Relaxed structures: MgSn3O4

In MgSn3O4, a fraction x of the Sn atoms was replaced by Ge. Every composition used one cell of 8 atoms with 3 of these sites, and the atoms and the lattice relaxed.

MgSn3O4 (I4mm), relaxed in r2SCAN+rVV10 (our DFT code):
{"group": "I4mm", "cell": {"a": 5.371, "c": 9.312}, "sites": [["Mg", "2a", 0, 0, 0.817], ["O", "8c", 0.2478, 0.2478, 0.2569], ["Sn", "2a", 0, 0, 0.3793], ["Sn", "4b", 0, 0.5, 0.138]]}

MgSn3O4 (I4mm), relaxed in optB88-vdW (SIESTA):
{"group": "I4mm", "cell": {"a": 5.536, "c": 9.534}, "sites": [["Mg", "2a", 0, 0, 0.8114], ["O", "8c", 0.2499, 0.2499, 0.2583], ["Sn", "2a", 0, 0, 0.3791], ["Sn", "4b", 0, 0.5, 0.138]]}

MgSn2GeO4 (I4mm), unstable to distortion according to a learned potential, relaxed in rVV10 (our DFT code):
{"group": "I4mm", "cell": {"a": 5.403, "c": 9.366}, "sites": [["Ge", "2a", 0, 0, 0.3646], ["Mg", "2a", 0, 0, 0.8214], ["O", "8c", 0.2455, 0.2455, 0.2606], ["Sn", "4b", 0, 0.5, 0.1358]]}

MgSn2GeO4 (I4mm), unstable to distortion according to a learned potential, relaxed in optB88-vdW (SIESTA):
{"group": "I4mm", "cell": {"a": 5.428, "c": 9.26}, "sites": [["Ge", "2a", 0, 0, 0.366], ["Mg", "2a", 0, 0, 0.8223], ["O", "8c", 0.2456, 0.2456, 0.2612], ["Sn", "4b", 0, 0.5, 0.1334]]}

MgSnGe2O4 (I4mm), unstable to distortion according to a learned potential, relaxed in r2SCAN+rVV10 (our DFT code):
{"group": "I4mm", "cell": {"a": 5.215, "c": 8.833}, "sites": [["Ge", "4b", 0, 0.5, 0.1451], ["Mg", "2a", 0, 0, 0.818], ["O", "8c", 0.2467, 0.2467, 0.2511], ["Sn", "2a", 0, 0, 0.3874]]}

MgSnGe2O4 (I4mm), unstable to distortion according to a learned potential, relaxed in rVV10 (our DFT code):
{"group": "I4mm", "cell": {"a": 5.372, "c": 9.089}, "sites": [["Ge", "4b", 0, 0.5, 0.1469], ["Mg", "2a", 0, 0, 0.809], ["O", "8c", 0.248, 0.248, 0.2531], ["Sn", "2a", 0, 0, 0.3848]]}

MgGe3O4 (I4mm), unstable to distortion according to a learned potential, relaxed in r2SCAN+rVV10 (our DFT code):
{"group": "I4mm", "cell": {"a": 5.105, "c": 8.537}, "sites": [["Ge", "2a", 0, 0, 0.3711], ["Ge", "4b", 0, 0.5, 0.1403], ["Mg", "2a", 0, 0, 0.834], ["O", "8c", 0.2433, 0.2433, 0.2536]]}

MgGe3O4 (I4mm), unstable to distortion according to a learned potential, relaxed in rVV10 (our DFT code):
{"group": "I4mm", "cell": {"a": 5.269, "c": 8.736}, "sites": [["Ge", "2a", 0, 0, 0.3714], ["Ge", "4b", 0, 0.5, 0.1417], ["Mg", "2a", 0, 0, 0.8223], ["O", "8c", 0.2443, 0.2443, 0.2557]]}

MgGe3O4 (I4mm), unstable to distortion according to a learned potential, relaxed in optB88-vdW (SIESTA):
{"group": "I4mm", "cell": {"a": 5.281, "c": 8.574}, "sites": [["Ge", "2a", 0, 0, 0.374], ["Ge", "4b", 0, 0.5, 0.1389], ["Mg", "2a", 0, 0, 0.8246], ["O", "8c", 0.2444, 0.2444, 0.2559]]}
